Relaxed structures: VB

In VB, every V atom was replaced by Ti, Mo or W. Each began in the structure of VB, and the atoms and the lattice relaxed within its symmetry.

WB (I41/amd), held on the lattice of VB, relaxed in r2SCAN:
{"group": "I4_1/amd", "origin": 2, "cell": {"a": 2.989, "c": 16.052}, "sites": [["B", "8e", 0, 0.25, 0.2187], ["W", "8e", 0, 0.25, 0.0725]]}

WB (I41/amd), held on the lattice of VB, relaxed in PBEsol:
{"group": "I4_1/amd", "origin": 2, "cell": {"a": 2.976, "c": 15.984}, "sites": [["B", "8e", 0, 0.25, 0.2187], ["W", "8e", 0, 0.25, 0.0725]]}
